Relaxed structures: CoAg3Cu2Sn6

In CoAg3Cu2Sn6, every Ag atom was replaced by Ni or Pd. Each began in the structure of CoAg3Cu2Sn6, and the atoms and the lattice relaxed within its symmetry.

CoPd3Cu2Sn6 (P-3m1), held on the lattice of CoAg3Cu2Sn6, relaxed in PBEsol:
{"group": "P-3m1", "cell": {"a": 4.15, "c": 16.015}, "sites": [["Co", "1a", 0, 0, 0], ["Cu", "2c", 0, 0, 0.1569], ["Pd", "1b", 0, 0, 0.5], ["Pd", "2c", 0, 0, 0.3241], ["Sn", "2d", "1/3", "2/3", 0.0703], ["Sn", "2d", "1/3", "2/3", 0.4133], ["Sn", "2d", "1/3", "2/3", 0.7598]]}
